Relaxed structures: Ba2STe

The crystal structure of Ba2STe was changed from R-3m to P4/mmm or R3m. The composition was held, and the atoms and the lattice relaxed within each structure's symmetry.

Ba2STe (R-3m), relaxed in HSE06 (VASP):
{"group": "R-3m", "cell": {"a": 4.735, "c": 23.416}, "sites": [["Ba", "6c", 0, 0, 0.2425], ["S", "3b", 0, 0, 0.5], ["Te", "3a", 0, 0, 0]]}

Ba2STe (R-3m), relaxed in MS2 (VASP):
{"group": "R-3m", "cell": {"a": 4.729, "c": 23.38}, "sites": [["Ba", "6c", 0, 0, 0.2424], ["S", "3b", 0, 0, 0.5], ["Te", "3a", 0, 0, 0]]}

Ba2STe (R-3m), relaxed in MS0 (VASP):
{"group": "R-3m", "cell": {"a": 4.754, "c": 23.5}, "sites": [["Ba", "6c", 0, 0, 0.2424], ["S", "3b", 0, 0, 0.5], ["Te", "3a", 0, 0, 0]]}

Ba2STe (P4/mmm), relaxed in MS2 (VASP):
{"group": "P4/mmm", "cell": {"a": 4.77, "c": 6.755}, "sites": [["Ba", "1a", 0, 0, 0], ["Ba", "1d", 0.5, 0.5, 0.5], ["S", "1c", 0.5, 0.5, 0], ["Te", "1b", 0, 0, 0.5]]}

Ba2STe (P4/mmm), relaxed in MS0 (VASP):
{"group": "P4/mmm", "cell": {"a": 4.794, "c": 6.787}, "sites": [["Ba", "1a", 0, 0, 0], ["Ba", "1d", 0.5, 0.5, 0.5], ["S", "1c", 0.5, 0.5, 0], ["Te", "1b", 0, 0, 0.5]]}

Ba2STe (R3m), relaxed in HSE06 (VASP):
{"group": "R3m", "cell": {"a": 4.646, "c": 24.312}, "sites": [["Ba", "3a", 0, 0, 0.0001], ["Ba", "3a", 0, 0, 0.1828], ["S", "3a", 0, 0, 0.5925], ["Te", "3a", 0, 0, 0.4242]]}

Ba2STe (R3m), relaxed in MS2 (VASP):
{"group": "R3m", "cell": {"a": 4.639, "c": 24.296}, "sites": [["Ba", "3a", 0, 0, 0.183], ["Ba", "3a", 0, 0, 0], ["S", "3a", 0, 0, 0.5925], ["Te", "3a", 0, 0, 0.4242]]}

Ba2STe (R3m), relaxed in MS0 (VASP):
{"group": "R3m", "cell": {"a": 4.666, "c": 24.402}, "sites": [["Ba", "3a", 0, 0, 0.8171], ["Ba", "3a", 0, 0, 0], ["S", "3a", 0, 0, 0.4074], ["Te", "3a", 0, 0, 0.5758]]}
